Tetragonal ZrTiPd2 from first principles

The starting structure is a calculated one from the Alexandria database (agm001116352).

How was it computed?
r2SCAN: meta-GGA DFT (our DFT code), gave the structure
HSE06: hybrid DFT (our DFT code), at the r2SCAN geometry
PBEsol: plane-wave DFT (VASP), relaxed for itself

Computing times, on virtual CPUs of a shared AMD EPYC server
Method | k-points | One run
r2SCAN (our DFT code) | 13×13×6 | 30 s on 1 CPU
r2SCAN (VASP) | 13×13×6 | not given
PBEsol (VASP) | 13×13×6 | not given
MS-PBEl (VASP) | 13×13×6 | not given
LAK (VASP) | 13×13×6 | not given
HSE06 (our DFT code) | 11×11×5 | 28 s on 4 CPUs
HSE03 (our DFT code) | 11×11×5 | 26 s on 4 CPUs
PBEsol+DMFT (w2dynamics) | 18×18×8 | not given
One run is the wall time to compute the 4-atom cell from scratch, at fixed geometry with those k-points, plus any analysis of its bands, orbitals and charges, which differs between methods. DMFT's k-points and times are for primitive cells, which can have fewer atoms, and one run covers its bands and all the iterations of its loop.

HSE06 tends to make a metal's bands too wide and its moments too large, so a GGA is often nearer to measurement. The density of states is a broadened average over interpolated bands, and can be 20% or more from the value at the Fermi level itself.

What does the calculation predict?
Formation energy (eV/atom): r2SCAN gives −0.580, PBEsol gives −0.584
Volume per atom (Å³): r2SCAN gives 17.02, PBEsol gives 16.56
Bulk modulus (GPa): PBEsol gives 157
Density of states at E_F (states/eV per atom): r2SCAN gives 0.81, HSE06 gives 0.61, PBEsol gives 0.94
Highest phonon at Γ (cm⁻¹): PBEsol gives 246

It has no band gap in r2SCAN, and the states at the Fermi level are mainly Zr d and Ti d. It has none in HSE06 or HSE03 either. The machine-learned potential SevenNet-0 disagrees on the highest TO phonon at Γ, giving 157 cm⁻¹. The force field EAM has no result, as it relaxes the parent to another structure. Dynamical mean-field theory (PBEsol+DMFT in w2dynamics; U = 5.1 eV and J = 0.7 eV on Pd d; U = 3.7 eV and J = 0.57 eV on Ti d) describes the paramagnet at 600 K. Such results depend on U and J. The paramagnet is a Fermi liquid. It has a mass enhancement of 1.1 and no large unscreened d moment.

What is known of its stability?
At 0 K, PBEsol finds no imaginary vibration at the zone centre, though the machine-learned potential SevenNet-0 finds it unstable against strain.

Where are the atoms?
The crystal is tetragonal (P4/mmm). Its primitive cell in JSON:
{"lattice_angstrom": [[-3.1016, -0.0001, 0.0], [0.0001, -3.1016, 0.0], [0.0, 0.0, 7.078]], "species": ["Ti", "Zr", "Pd", "Pd"], "fractional": [[0.0, 0.0, 0.5], [0.0, 0.0, 0.0], [0.5, 0.5, 0.2881], [0.5, 0.5, 0.7119]]}